Crystal record: Sc3BiSeS (Pmmn)

This crystal was derived from Sc3BiTe2 (Immm) by replacing Te by S, then making a 2 + 2 superlattice of S and Se (100) planes (on the ordered crystal's own axes).

We optimised the atoms and lattice with plane-wave r2SCAN in VASP, keeping the symmetry. For comparison we relaxed it with PBEsol (VASP) and the machine-learned potential SevenNet-l3i5.

Computing times, on virtual CPUs of a shared Intel Xeon server
Method | k-points | One run
r2SCAN (VASP) | 6×4×3 | 4.5 min on 16 CPUs
PBEsol (VASP) | 6×4×3 | 3.6 min on 8 CPUs
MGGAC (VASP) | 6×4×3 | 3.7 min on 12 CPUs
SevenNet-l3i5 | n/a | 1.3 s on 1 CPU
One run is the wall time to compute the 24-atom cell from scratch, at fixed geometry with those k-points, plus any analysis of its bands, orbitals and charges, which differs between methods.

The formation energy's elemental references include the S8 molecule. The density of states is a broadened average over interpolated bands, and can be 20% or more from the value at the Fermi level itself.

The crystal is orthorhombic (Pmmn). Its primitive cell in extended XYZ format, in Å:
24
Lattice="0 5.6279 0 0 0 7.8755 11.8108 0 0" pbc="T T T"
Sc 0 2.814 7.63
Sc 0 2.814 4.127
Sc 5.905 0 2.214
Sc 5.905 0 5.717
Sc 8.143 2.814 7.806
Sc 8.057 2.814 3.985
Sc 2.237 0 2.039
Sc 2.152 0 5.86
Sc 3.668 2.814 7.806
Sc 3.754 2.814 3.985
Sc 9.573 0 2.039
Sc 9.659 0 5.86
Se 4.007 0 7.868
Se 9.912 2.814 1.977
Se 7.804 0 7.868
Se 1.899 2.814 1.977
S 3.952 0 3.969
S 9.858 2.814 5.875
S 7.858 0 3.969
S 1.953 2.814 5.875
Bi 0 0 0.052
Bi 0 0 3.894
Bi 5.905 2.814 1.917
Bi 5.905 2.814 5.951

At 0 K, SevenNet-l3i5 finds it unstable, with imaginary vibration at the zone centre (down to 48i cm⁻¹).

Method | Formation energy (eV/atom) | Volume per atom (Å³) | Density of states within 0.4 eV of E_F (states/eV per atom)
r2SCAN | −1.513 | 21.81 | 0.52
PBEsol | −1.392 | 20.97 | 0.52
SevenNet-l3i5 | −1.350 | 21.74 | n/a

It has no band gap in r2SCAN, and the states at the Fermi level are mainly Sc d. r2SCAN in the program GPAW has no result, as it didn't converge within the allowed steps.